Crystal record: Cu6AlGaPtO8 (F-43m)

This crystal was derived from In6Ga2PtO8 (Fm-3m) by replacing 50% of the Ga by Al in an ordered pattern, then replacing In by Cu.

r2SCAN: meta-GGA DFT (our DFT code), gave the structure
PBEsol: plane-wave DFT (our DFT code), relaxed for itself

Computing times, on virtual CPUs of a shared AMD EPYC server
Method | k-points | One run
r2SCAN (our DFT code) | 6×6×6 | 2.7 min on 1 CPU
r2SCAN (VASP) | 6×6×6 | not given
PBEsol (our DFT code) | 6×6×6 | 1.8 min on 1 CPU
HSE06 (our DFT code) | 6×6×6 | 2.5 min on 16 CPUs
One run is the wall time to compute the 17-atom cell from scratch, at fixed geometry with those k-points, plus any analysis of its bands, orbitals and charges, which differs between methods.

r2SCAN tends to overstate a metal's moments. The density of states is a broadened average over interpolated bands, and can be 20% or more from the value at the Fermi level itself. Bulk Cu6AlGaPtO8 was computed with parallel spins. At its relaxed geometry under PBEsol, the lower of two antiparallel starts ends within 15 meV per magnetic atom, so the true order is left open. That test may not hold for r2SCAN, which finds much larger moments.

The crystal is cubic (F-43m). Its primitive cell in fractional coordinates:
a, b, c = 6.664, 6.664, 6.664 Å; α, β, γ = 60°, 60°, 60°
O 0.3575 0.3575 0.3575
O 0.639 0.639 0.639
O 0.0831 0.639 0.639
O 0.9274 0.3575 0.3575
O 0.3575 0.3575 0.9274
O 0.639 0.639 0.0831
O 0.639 0.0831 0.639
O 0.3575 0.9274 0.3575
Al 0.25 0.25 0.25
Ga 0.75 0.75 0.75
Cu 0.7132 0.2868 0.2868
Cu 0.2868 0.7132 0.7132
Cu 0.2868 0.7132 0.2868
Cu 0.7132 0.2868 0.7132
Cu 0.2868 0.2868 0.7132
Cu 0.7132 0.7132 0.2868
Pt 0 0 0

At 0 K, the machine-learned potential MACE-MPA-0 finds it unstable, with imaginary vibration at the zone centre (down to 33i cm⁻¹).

Method | Formation energy (eV/atom) | Spin moment per atom (μB) | Volume per atom (Å³) | Density of states within 0.4 eV of E_F (states/eV per atom)
r2SCAN | −0.923 | 0.35 | 12.31 | 0.54
PBEsol | −0.727 | 0.29 | 12.18 | 0.92

It has no band gap in r2SCAN, and the states at the Fermi level are mainly Cu d and Pt d.